Relaxed structures: Ti3VTe8

One point defect at a time was put into Ti3VTe8: Ti vacancy; Te-on-Ti antisite; N interstitial. The perfect cell has 24 atoms. Its lattice was held, and the atoms relaxed.

A neutral Ti vacancy in Ti3VTe8 (R-3m), 24-atom cell, spin-polarized, relaxed in r2SCAN+D3(BJ):
23
Lattice="-6.4664 -3.7334 -0.0299 0 7.4669 0 2.2189 3.7334 -13.7119" pbc="T T T"
Te -2.611 7.463 -12.857
Te -1.994 3.73 -12.076
Te 0.938 6.065 -11.814
Te 0.938 8.862 -11.814
Te -4.223 -0.004 -8.564
Te -1.018 1.852 -8.519
Te -4.209 3.73 -8.532
Te -1.018 5.608 -8.519
Ti -5.319 1.862 -6.848
Ti -2.073 3.73 -6.806
Ti -5.319 5.598 -6.848
V -2.1 7.463 -6.816
Te -3.176 1.853 -5.116
Te 0.079 3.73 -5.078
Te -3.176 5.607 -5.116
Te 0.052 7.463 -5.119
Te -2.191 -0.004 -1.867
Te -2.062 3.73 -1.811
Te -5.412 -1.954 -1.542
Te -5.412 1.947 -1.542
Ti -3.091 1.77 -0.123
V 0.003 3.73 -0.09
Ti -3.091 5.69 -0.123

A neutral Ti vacancy in Ti3VTe8 (R-3m), 24-atom cell, spin-polarized, relaxed in rVV10:
23
Lattice="-6.5375 -3.7745 -0.0302 0 7.549 0 2.2429 3.7745 -13.7718" pbc="T T T"
Te -2.584 7.545 -12.754
Te -2.057 3.771 -12.08
Te 1.006 6.091 -11.893
Te 1.006 9 -11.893
Te -4.25 -0.004 -8.636
Te -1.024 1.866 -8.594
Te -4.247 3.771 -8.599
Te -1.024 5.675 -8.594
Ti -5.372 1.881 -6.892
Ti -2.083 3.771 -6.851
Ti -5.372 5.661 -6.892
V -2.111 7.545 -6.858
Te -3.197 1.865 -5.134
Te 0.084 3.771 -5.089
Te -3.197 5.676 -5.134
Te 0.054 7.545 -5.133
Te -2.218 -0.004 -1.847
Te -2.133 3.771 -1.818
Te -5.503 -1.94 -1.577
Te -5.503 1.933 -1.577
Ti -3.171 -1.792 -0.079
Ti -3.171 1.784 -0.079
V -0.031 3.771 -0.141

A neutral Te-on-Ti antisite in Ti3VTe8 (R-3m), 24-atom cell, spin-polarized, relaxed in r2SCAN+D3(BJ):
{"group": "C2/m", "cell": {"a": 12.933, "b": 7.467, "c": 14.383, "beta": 107.44}, "sites": [["Te", "2a", 0, 0, 0], ["Te", "4i", 0.1239, 0.5, 0.8758], ["Te", "4i", 0.1243, 0, 0.3758], ["Te", "4i", 0.1246, 0.5, 0.3745], ["Te", "4i", 0.1335, 0, 0.8689], ["Te", "8j", 0.1243, 0.2489, 0.6243], ["Te", "8j", 0.1316, 0.2663, 0.1302], ["Ti", "2d", 0, 0.5, 0.5], ["Ti", "4e", 0.25, 0.25, 0], ["Ti", "4f", 0.25, 0.25, 0.5], ["V", "2b", 0, 0.5, 0], ["V", "2c", 0, 0, 0.5]]}

A neutral Te-on-Ti antisite in Ti3VTe8 (R-3m), 24-atom cell, spin-polarized, relaxed in rVV10:
{"group": "C2/m", "cell": {"a": 13.075, "b": 7.549, "c": 14.455, "beta": 107.55}, "sites": [["Te", "2a", 0, 0, 0], ["Te", "4i", 0.1231, 0.5, 0.8744], ["Te", "4i", 0.1233, 0, 0.3744], ["Te", "4i", 0.1241, 0.5, 0.3729], ["Te", "4i", 0.1336, 0, 0.8662], ["Te", "8j", 0.1244, 0.2481, 0.6256], ["Te", "8j", 0.1322, 0.2686, 0.1323], ["Ti", "2d", 0, 0.5, 0.5], ["Ti", "4e", 0.25, 0.25, 0], ["Ti", "4f", 0.25, 0.25, 0.5], ["V", "2b", 0, 0.5, 0], ["V", "2c", 0, 0, 0.5]]}

A neutral N interstitial in Ti3VTe8 (R-3m), 24-atom cell, spin-polarized, relaxed in r2SCAN+D3(BJ):
25
Lattice="-6.4664 -3.7334 -0.0299 0 7.4669 0 2.2189 3.7334 -13.7119" pbc="T T T"
N -2.213 3.733 -13.49
Te 1.053 5.643 -12.13
Te -2.18 7.467 -12.109
Te 1.053 9.291 -12.13
Te -2.177 3.733 -11.395
Te -4.358 0 -8.623
Te -1.132 1.841 -8.568
Te -4.384 3.733 -8.599
Te -1.132 5.626 -8.568
V -2.247 0 -6.871
Ti 1.031 1.884 -6.857
Ti -2.215 3.733 -6.88
Ti 1.031 5.583 -6.857
Te -3.297 1.863 -5.17
Te -3.297 5.604 -5.17
Te -0.088 7.467 -5.187
Te -0.077 3.733 -5.144
Te -5.492 -1.913 -1.886
Te -2.154 0 -1.879
Te -5.492 1.913 -1.886
Te -2.182 3.733 -1.623
Ti -0.079 0 -0.067
Ti -3.429 -1.682 -0.034
V -6.305 0 -0.032
Ti -3.429 1.682 -0.034

A neutral N interstitial in Ti3VTe8 (R-3m), 24-atom cell, spin-polarized, relaxed in rVV10:
25
Lattice="-6.5375 -3.7745 -0.0302 0 7.549 0 2.2429 3.7745 -13.7718" pbc="T T T"
N -2.249 3.774 -13.544
Te 1.07 5.708 -12.177
Te -2.202 7.549 -12.151
Te 1.07 9.39 -12.177
Te -2.188 3.774 -11.396
Te -4.397 0 -8.682
Te -4.441 3.774 -8.653
Te -1.145 1.849 -8.615
Te -1.145 5.7 -8.615
V -2.282 0 -6.895
Ti 1.048 1.911 -6.881
Ti -2.239 3.774 -6.909
Ti 1.048 5.638 -6.881
Te -3.328 1.878 -5.169
Te -3.328 5.671 -5.169
Te -0.095 7.549 -5.195
Te -0.081 3.774 -5.142
Te -5.555 -1.929 -1.924
Te -2.179 0 -1.915
Te -5.555 1.929 -1.924
Te -2.21 3.774 -1.653
Ti -0.076 0 -0.074
Ti -3.474 -1.691 -0.038
V -6.372 0 -0.037
Ti -3.474 1.691 -0.038
